Relaxed structures: TaMoReS6

One point defect at a time was put into a sheet of TaMoReS6: S vacancy (next to 1 Re and 2 Ta); Mo-on-S antisite (next to 1 Re and 2 Ta). The perfect cell has 27 atoms. Its lattice was held, and the atoms relaxed.

A sheet of TaMoReS6, relaxed in r2SCAN (VASP):
27
Lattice="7.2565 6.2935 0 -9.0754 3.1467 0 0 0 16.1905" pbc="T T F"
S -1.183 1.404 6.519
S -4.287 2.437 6.515
S -1.79 4.55 6.519
S -4.894 5.584 6.515
S 3.575 5.584 6.515
S -2.396 7.697 6.519
S -7.246 3.499 6.565
S 1.223 3.499 6.565
S 0.617 6.646 6.565
Ta -3.012 1.051 8.091
Re 2.406 2.095 8.091
Mo -9.056 3.15 8.091
Mo -0.587 3.15 8.091
Ta -3.618 4.198 8.091
Re 1.8 5.242 8.091
Mo -1.193 6.297 8.091
Ta -4.224 7.345 8.091
Re 1.193 8.389 8.091
S -7.246 3.499 9.617
S 1.223 3.499 9.617
S 0.617 6.646 9.617
S -1.183 1.404 9.663
S -4.287 2.437 9.667
S -1.79 4.55 9.663
S -4.894 5.584 9.667
S 3.575 5.584 9.667
S -2.396 7.697 9.663

A sheet of TaMoReS6, relaxed in PBEsol (VASP):
27
Lattice="7.1616 6.2122 0 -8.9571 3.1065 0 0 0 16.1905" pbc="T T F"
S -1.164 1.387 6.515
S -4.233 2.406 6.503
S -1.762 4.493 6.515
S -4.831 5.512 6.503
S 3.527 5.512 6.503
S -2.361 7.599 6.515
S -7.153 3.454 6.556
S 1.206 3.454 6.556
S 0.607 6.56 6.556
Ta -2.98 1.037 8.091
Re 2.378 2.069 8.091
Mo -8.937 3.11 8.091
Mo -0.578 3.11 8.091
Ta -3.578 4.143 8.091
Re 1.779 5.175 8.091
Mo -1.177 6.216 8.091
Ta -4.177 7.249 8.091
Re 1.181 8.281 8.091
S -7.153 3.454 9.626
S 1.206 3.454 9.626
S 0.607 6.56 9.626
S -1.164 1.387 9.667
S -4.233 2.406 9.679
S -1.762 4.493 9.667
S -4.831 5.512 9.679
S 3.527 5.512 9.679
S -2.361 7.599 9.667

A sheet of TaMoReS6, relaxed in vdW-DF3-opt1 (Quantum ESPRESSO):
27
Lattice="7.1986 6.2422 0 -9.0026 3.1206 0 0 0 16.1905" pbc="T T F"
S -1.174 1.392 6.507
S -4.253 2.417 6.499
S -1.775 4.513 6.507
S -4.855 5.538 6.499
S 3.547 5.539 6.499
S -2.376 7.634 6.507
S -7.187 3.47 6.551
S 1.215 3.471 6.551
S 0.613 6.592 6.551
Ta -2.994 1.042 8.091
Re 2.391 2.079 8.091
Mo -8.983 3.124 8.091
Mo -0.582 3.125 8.091
Ta -3.595 4.163 8.091
Re 1.79 5.2 8.091
Mo -1.183 6.246 8.091
Ta -4.196 7.283 8.091
Re 1.188 8.321 8.091
S -7.187 3.47 9.632
S 1.215 3.471 9.632
S 0.613 6.592 9.632
S -1.174 1.392 9.675
S -4.253 2.417 9.683
S -1.775 4.513 9.675
S -4.855 5.538 9.683
S 3.547 5.539 9.683
S -2.376 7.634 9.675

A sheet of TaMoReS6, relaxed in HSE06 (VASP):
27
Lattice="7.1871 6.2331 0 -8.9885 3.1165 0 0 0 16.1905" pbc="T T F"
S -1.168 1.391 6.524
S -4.251 2.413 6.518
S -1.769 4.508 6.524
S -4.851 5.53 6.518
S 3.537 5.53 6.518
S -2.369 7.624 6.524
S -7.177 3.465 6.573
S 1.211 3.466 6.573
S 0.611 6.582 6.573
Ta -2.981 1.042 8.091
Re 2.379 2.075 8.091
Mo -8.966 3.121 8.091
Mo -0.577 3.121 8.091
Ta -3.581 4.158 8.091
Re 1.779 5.191 8.091
Mo -1.178 6.237 8.091
Ta -4.182 7.275 8.091
Re 1.178 8.308 8.091
S -7.177 3.465 9.609
S 1.211 3.466 9.609
S 0.611 6.582 9.609
S -1.168 1.391 9.658
S -4.251 2.413 9.664
S -1.769 4.508 9.658
S -4.851 5.53 9.664
S 3.537 5.53 9.664
S -2.369 7.624 9.658

A neutral S vacancy (next to 1 Re and 2 Ta) in a sheet of TaMoReS6, 27-atom cell, relaxed in r2SCAN (VASP):
26
Lattice="7.2565 6.2935 0 -9.0754 3.1467 0 0 0 16.1905" pbc="T T F"
S -1.172 1.406 6.49
S -4.296 2.495 6.507
S -1.843 4.56 6.519
S 3.589 5.528 6.507
S -2.442 7.669 6.519
S 1.315 3.463 6.577
S -7.175 3.567 6.577
S 0.619 6.646 6.58
Ta -3.012 1.051 8.053
Re -6.059 2.127 8.09
Mo -0.58 3.149 8.07
Mo -9.05 3.155 8.07
Ta -3.662 4.228 8.11
Re 1.815 5.214 8.09
Mo -1.228 6.29 8.084
Ta -4.254 7.301 8.11
Re -6.639 5.248 8.175
S -1.19 1.403 9.622
S -7.258 3.491 9.639
S 1.209 3.502 9.639
S -1.812 4.53 9.65
S 0.614 6.645 9.59
S -2.425 7.708 9.65
S -4.27 2.446 9.662
S -4.882 5.586 9.726
S 3.595 5.583 9.662

A neutral S vacancy (next to 1 Re and 2 Ta) in a sheet of TaMoReS6, 27-atom cell, relaxed in PBEsol (VASP):
26
Lattice="7.1616 6.2122 0 -8.9571 3.1065 0 0 0 16.1905" pbc="T T F"
S -1.155 1.388 6.486
S -4.243 2.462 6.494
S -1.813 4.501 6.514
S 3.539 5.456 6.494
S -2.405 7.572 6.514
S 1.295 3.415 6.569
S -7.084 3.524 6.569
S 0.611 6.561 6.576
Ta -2.985 1.036 8.051
Re -5.977 2.105 8.091
Mo -8.931 3.113 8.069
Mo -0.571 3.11 8.069
Ta -3.621 4.176 8.107
Re 1.796 5.144 8.091
Mo -1.211 6.21 8.085
Ta -4.205 7.202 8.107
Re -6.545 5.182 8.176
S -1.173 1.385 9.625
S -7.168 3.448 9.647
S 1.189 3.453 9.647
S 0.608 6.56 9.597
S -4.213 2.418 9.671
S -1.786 4.469 9.653
S -4.817 5.515 9.742
S 3.55 5.508 9.671
S -2.392 7.612 9.653

A neutral S vacancy (next to 1 Re and 2 Ta) in a sheet of TaMoReS6, 27-atom cell, relaxed in vdW-DF3-opt1 (Quantum ESPRESSO):
26
Lattice="7.1986 6.2422 0 -9.0026 3.1206 0 0 0 16.1905" pbc="T T F"
S -1.162 1.394 6.478
S -4.263 2.475 6.491
S -1.826 4.523 6.506
S 3.559 5.482 6.491
S -2.42 7.606 6.506
S 1.304 3.434 6.563
S -7.117 3.538 6.563
S 0.615 6.592 6.568
Ta -2.996 1.041 8.051
Re -6.007 2.112 8.091
Mo -8.977 3.127 8.07
Mo -0.575 3.125 8.07
Ta -3.639 4.198 8.106
Re 1.805 5.171 8.091
Mo -1.217 6.239 8.085
Ta -4.224 7.234 8.106
Re -6.578 5.206 8.174
S -1.182 1.391 9.633
S 0.612 6.592 9.604
S -4.234 2.429 9.674
S -7.201 3.465 9.652
S 1.199 3.471 9.652
S -1.799 4.491 9.661
S -4.843 5.54 9.748
S 3.569 5.535 9.674
S -2.407 7.646 9.661

A neutral S vacancy (next to 1 Re and 2 Ta) in a sheet of TaMoReS6, 27-atom cell, relaxed in HSE06 (VASP):
26
Lattice="7.1871 6.2331 0 -8.9885 3.1165 0 0 0 16.1905" pbc="T T F"
S -1.157 1.393 6.495
S -4.262 2.468 6.509
S -1.819 4.515 6.523
S 3.547 5.475 6.509
S -2.413 7.599 6.523
S 1.302 3.429 6.585
S -7.107 3.534 6.585
S 0.61 6.582 6.589
Ta -2.982 1.042 8.052
Re -6.006 2.106 8.091
Mo -8.959 3.126 8.071
Mo -0.57 3.119 8.071
Ta -3.623 4.184 8.11
Re 1.793 5.163 8.091
Mo -1.215 6.23 8.084
Ta -4.211 7.235 8.11
Re -6.579 5.197 8.177
S -1.176 1.39 9.617
S -7.189 3.459 9.632
S 1.197 3.467 9.632
S -1.791 4.485 9.645
S 0.605 6.581 9.583
S -2.398 7.637 9.645
S -4.232 2.421 9.658
S -4.836 5.533 9.722
S 3.557 5.529 9.658

A neutral Mo-on-S antisite (next to 1 Re and 2 Ta) in a sheet of TaMoReS6, 27-atom cell, spin-polarized, relaxed in r2SCAN (VASP):
27
Lattice="7.2565 6.2935 0 -9.0754 3.1467 0 0 0 16.1905" pbc="T T F"
Mo -4.726 5.616 6.207
S -1.187 1.403 6.485
S -4.317 2.532 6.515
S -1.87 4.59 6.534
S 3.583 5.485 6.515
S -2.455 7.631 6.534
S -7.19 3.543 6.563
S 1.291 3.479 6.563
S 0.606 6.644 6.568
Ta -3.021 1.05 8.056
Mo -9.058 3.149 8.066
Mo -0.589 3.151 8.066
Re -6.653 5.245 8.136
Re 1.791 5.244 8.088
Mo -1.195 6.297 8.106
Re 1.186 8.383 8.088
Ta -3.65 4.228 8.198
Ta -4.243 7.305 8.198
S -1.2 1.401 9.615
S -7.262 3.482 9.618
S 1.202 3.51 9.618
S 0.618 6.646 9.623
S -4.301 2.396 9.678
S -1.746 4.545 9.682
S 3.548 5.617 9.678
S -2.358 7.718 9.682
S -4.934 5.576 9.78

A neutral Mo-on-S antisite (next to 1 Re and 2 Ta) in a sheet of TaMoReS6, 27-atom cell, spin-polarized, relaxed in PBEsol (VASP):
27
Lattice="7.1616 6.2122 0 -8.9571 3.1065 0 0 0 16.1905" pbc="T T F"
Mo -4.384 5.598 6.246
S -1.185 1.382 6.47
S -4.264 2.492 6.53
S 1.282 3.441 6.53
S -7.087 3.495 6.53
S -1.909 4.542 6.512
S 3.53 5.42 6.53
S -2.478 7.499 6.512
S 0.573 6.554 6.553
Mo -8.946 3.106 8.042
Mo -0.588 3.111 8.042
Re -6.516 5.188 8.084
Re 1.752 5.179 8.084
Mo -1.207 6.21 8.103
Ta 4.162 7.245 8.07
Re 1.157 8.268 8.084
Ta -3.611 4.148 8.247
Ta 4.751 4.126 8.247
S -1.168 1.386 9.605
S 1.191 3.435 9.59
S -7.174 3.466 9.59
S 0.58 6.555 9.628
S -4.279 2.338 9.716
S -1.703 4.475 9.693
S 3.459 5.558 9.716
S -2.312 7.638 9.693
S -4.881 5.503 9.814
